Trigonal Au6HgSn from first principles

This crystal was derived from Ni6HgSn (R-3m; itself made from Cu3Sn by substitution) by replacing Ni by Au.

PBEsol: plane-wave DFT (VASP), gave the structure
SevenNet-l3i5: machine-learned potential, relaxed for itself

Computing times, on virtual CPUs of a shared server
Method | k-points | One run
PBEsol (VASP) | 10×10×10 | 97 s on 8 CPUs
SevenNet-l3i5 | n/a | under 1 s on 1 CPU
One run is the wall time to compute the 8-atom cell from scratch, at fixed geometry with those k-points, plus any analysis of its bands, orbitals and charges, which differs between methods.

A machine-learned potential finds that this structure, once disturbed, distorts and gains at least 31 meV per atom. The density of states is a broadened average over interpolated bands, and can be 20% or more from the value at the Fermi level itself.

data_Au6HgSn
_symmetry_space_group_name_H-M 'R-3m'
_symmetry_Int_Tables_number 166
_cell_length_a 4.703
_cell_length_b 4.703
_cell_length_c 22.83
_cell_angle_alpha 90
_cell_angle_beta 90
_cell_angle_gamma 120
loop_
_atom_site_label
_atom_site_fract_x
_atom_site_fract_y
_atom_site_fract_z
Au1 0 0 0.2505
Au2 0 0 0.1248
Au3 0 0 0.3746
Sn1 0 0 0.5
Hg1 0 0 0

Method | Formation energy (eV/atom) | Volume per atom (Å³) | Density of states at E_F (states/eV per atom)
PBEsol | 0.006 | 18.22 | 0.28
SevenNet-l3i5 | 0.013 | 19.47 | n/a

It has no band gap in PBEsol.

At 0 K, SevenNet-l3i5 finds almost no stiffness against one strain.